Crystal record: Mg3SiGe2N3P3 (P31m)

Mg3SiGe2N3P3 was modelled from MgGeNSb (P3m1; itself made from AlN by substitution) by replacing Sb by P, then replacing 33.3% of the Ge by Si in an ordered pattern.

The geometry is from PBEsol (our DFT code, 420 eV cutoff) under symmetry constraints. Single-point runs followed with the hybrid HSE06@PBE (GPAW). Values from the machine-learned potential MACE-MPA-0 follow a separate relaxation.

Computing times, on virtual CPUs of a shared Intel Xeon (Granite Rapids) server
Method | k-points | One run
PBEsol (our DFT code) | 4×5×5 | 51 s on 1 CPU
r2SCAN (our DFT code) | 4×5×5 | 33 s on 1 CPU
HSE06@PBE (GPAW) | 2×3×3 | not given
MACE-MPA-0 | n/a | under 1 s on 1 CPU
One run is the wall time to compute the 12-atom cell from scratch, at fixed geometry with those k-points, plus any analysis of its bands, orbitals and charges, which differs between methods.

The HSE06@PBE k-mesh misses a band edge, which was reached by a step of 0.55 eV along the PBEsol bands.

data_Mg3SiGe2N3P3
_symmetry_space_group_name_H-M 'P31m'
_symmetry_Int_Tables_number 157
_cell_length_a 6.12
_cell_length_b 6.12
_cell_length_c 6.059
_cell_angle_alpha 90
_cell_angle_beta 90
_cell_angle_gamma 120
loop_
_atom_site_label
_atom_site_fract_x
_atom_site_fract_y
_atom_site_fract_z
N1 0 0 0.1511
N2 0.3333 0.6667 0.1351
Mg1 0 0.6682 0.0545
Si1 0 0 0.4289
Ge1 0.3333 0.6667 0.4344
P1 0 0.6779 0.6124

Property | Method and value
Band gap (eV) | PBEsol gives 1.42, HSE06@PBE gives 2.31
Volume per atom (Å³) | PBEsol gives 16.38, MACE-MPA-0 gives 16.24
Mean static permittivity | PBEsol gives 11.0
Bulk modulus (GPa) | PBEsol gives 84, MACE-MPA-0 gives 101
Harmonic-mean hole mass (m_e) | PBEsol gives 0.35

In PBEsol the gap is indirect; the valence edge is mainly P p and N p. Local-orbital PBE in the program CP2K has no result, as it failed a test of convergence.

At 0 K, PBEsol finds no imaginary vibration at the zone centre.